Relaxed structures: Cs2Hg3Zr2S8

In Cs2Hg3Zr2S8, every Hg atom was replaced by Mg, Zn or Cd. Each began in the structure of Cs2Hg3Zr2S8, and the atoms and the lattice relaxed within its symmetry.

Cs2Hg3Zr2S8 (P-1), relaxed in r2SCAN:
{"group": "P-1", "cell": {"a": 6.786, "b": 8.109, "c": 9.198, "alpha": 106.46, "beta": 93.82, "gamma": 108.12}, "sites": [["Cs", "2i", 0.3949, 0.5465, 0.7501], ["Hg", "1a", 0, 0, 0], ["Hg", "2i", 0.205, 0.9231, 0.5967], ["S", "2i", 0.0104, 0.2971, 0.0083], ["S", "2i", 0.1737, 0.6415, 0.3907], ["S", "2i", 0.2094, 0.1276, 0.3802], ["S", "2i", 0.421, 0.1233, 0.8421], ["Zr", "2i", 0.2359, 0.8405, 0.2343]]}

Cs2Hg3Zr2S8 (P-1), relaxed in r2SCAN+rVV10:
{"group": "P-1", "cell": {"a": 6.734, "b": 7.932, "c": 9.047, "alpha": 106.22, "beta": 93.98, "gamma": 108.92}, "sites": [["Cs", "2i", 0.3939, 0.5472, 0.7516], ["Hg", "1a", 0, 0, 0], ["Hg", "2i", 0.2041, 0.9242, 0.5988], ["S", "2i", 0.0268, 0.3077, 0.0094], ["S", "2i", 0.1797, 0.6338, 0.3946], ["S", "2i", 0.2104, 0.1292, 0.3826], ["S", "2i", 0.4257, 0.1217, 0.8507], ["Zr", "2i", 0.2323, 0.8339, 0.233]]}

Cs2Mg3Zr2S8 (P-1), relaxed in PBEsol:
{"group": "P-1", "cell": {"a": 6.572, "b": 7.886, "c": 8.782, "alpha": 112.75, "beta": 97.86, "gamma": 98.95}, "sites": [["Cs", "2i", 0.2325, 0.7555, 0.5381], ["Mg", "1a", 0, 0, 0], ["Mg", "2i", 0.3537, 0.842, 0.0791], ["S", "2i", 0.0498, 0.9173, 0.2485], ["S", "2i", 0.0642, 0.5941, 0.8505], ["S", "2i", 0.3731, 0.1726, 0.1003], ["S", "2i", 0.4949, 0.6506, 0.2099], ["Zr", "2i", 0.2168, 0.3663, 0.9524]]}

Cs2Mg3Zr2S8 (P-1), relaxed in r2SCAN+rVV10:
{"group": "P-1", "cell": {"a": 6.623, "b": 7.909, "c": 8.845, "alpha": 113.53, "beta": 98.3, "gamma": 99.1}, "sites": [["Cs", "2i", 0.2385, 0.7543, 0.5403], ["Mg", "1a", 0, 0, 0], ["Mg", "2i", 0.3544, 0.8447, 0.0795], ["S", "2i", 0.0554, 0.9232, 0.2508], ["S", "2i", 0.0635, 0.5944, 0.8513], ["S", "2i", 0.372, 0.1722, 0.0969], ["S", "2i", 0.4988, 0.6587, 0.2113], ["Zr", "2i", 0.2147, 0.3637, 0.9495]]}

Cs2Zn3Zr2S8 (P-1), relaxed in PBEsol:
{"group": "P-1", "cell": {"a": 6.744, "b": 7.231, "c": 9.15, "alpha": 68.58, "beta": 71.43, "gamma": 83.74}, "sites": [["Cs", "2i", 0.269, 0.7327, 0.4914], ["S", "2i", 0.0107, 0.2666, 0.7574], ["S", "2i", 0.0533, 0.264, 0.1368], ["S", "2i", 0.3958, 0.9531, 0.8595], ["S", "2i", 0.4887, 0.4901, 0.1976], ["Zn", "1a", 0, 0, 0], ["Zn", "2i", 0.3809, 0.1944, 0.9767], ["Zr", "2i", 0.2191, 0.6044, 0.0424]]}

Cs2Zn3Zr2S8 (P-1), relaxed in r2SCAN+rVV10:
{"group": "P-1", "cell": {"a": 6.8, "b": 7.29, "c": 9.152, "alpha": 68.2, "beta": 71.79, "gamma": 83.66}, "sites": [["Cs", "2i", 0.2718, 0.7442, 0.4902], ["S", "2i", 0.0122, 0.2705, 0.7563], ["S", "2i", 0.0566, 0.2625, 0.1375], ["S", "2i", 0.3926, 0.9511, 0.8618], ["S", "2i", 0.4914, 0.4931, 0.1974], ["Zn", "1a", 0, 0, 0], ["Zn", "2i", 0.3791, 0.1926, 0.9765], ["Zr", "2i", 0.2187, 0.6028, 0.0453]]}

Cs2Cd3Zr2S8 (P-1), relaxed in PBEsol:
{"group": "P-1", "cell": {"a": 6.822, "b": 8.309, "c": 8.323, "alpha": 103.73, "beta": 111.01, "gamma": 91.49}, "sites": [["Cd", "1a", 0, 0, 0], ["Cd", "2i", 0.1798, 0.5988, 0.9431], ["Cs", "2i", 0.3644, 0.7451, 0.5194], ["S", "2i", 0.0028, 0.9807, 0.7009], ["S", "2i", 0.1973, 0.4115, 0.6689], ["S", "2i", 0.2156, 0.3633, 0.1217], ["S", "2i", 0.393, 0.8678, 0.1253], ["Zr", "2i", 0.2628, 0.2183, 0.8469]]}

Cs2Cd3Zr2S8 (P-1), relaxed in r2SCAN+rVV10:
{"group": "P-1", "cell": {"a": 6.865, "b": 8.3, "c": 8.396, "alpha": 103.73, "beta": 111.55, "gamma": 91.52}, "sites": [["Cd", "1a", 0, 0, 0], ["Cd", "2i", 0.1757, 0.6017, 0.9376], ["Cs", "2i", 0.374, 0.7439, 0.5183], ["S", "2i", 0.0004, 0.9747, 0.7001], ["S", "2i", 0.1943, 0.4114, 0.6669], ["S", "2i", 0.2176, 0.3616, 0.1168], ["S", "2i", 0.3949, 0.8695, 0.1273], ["Zr", "2i", 0.2601, 0.2147, 0.8417]]}
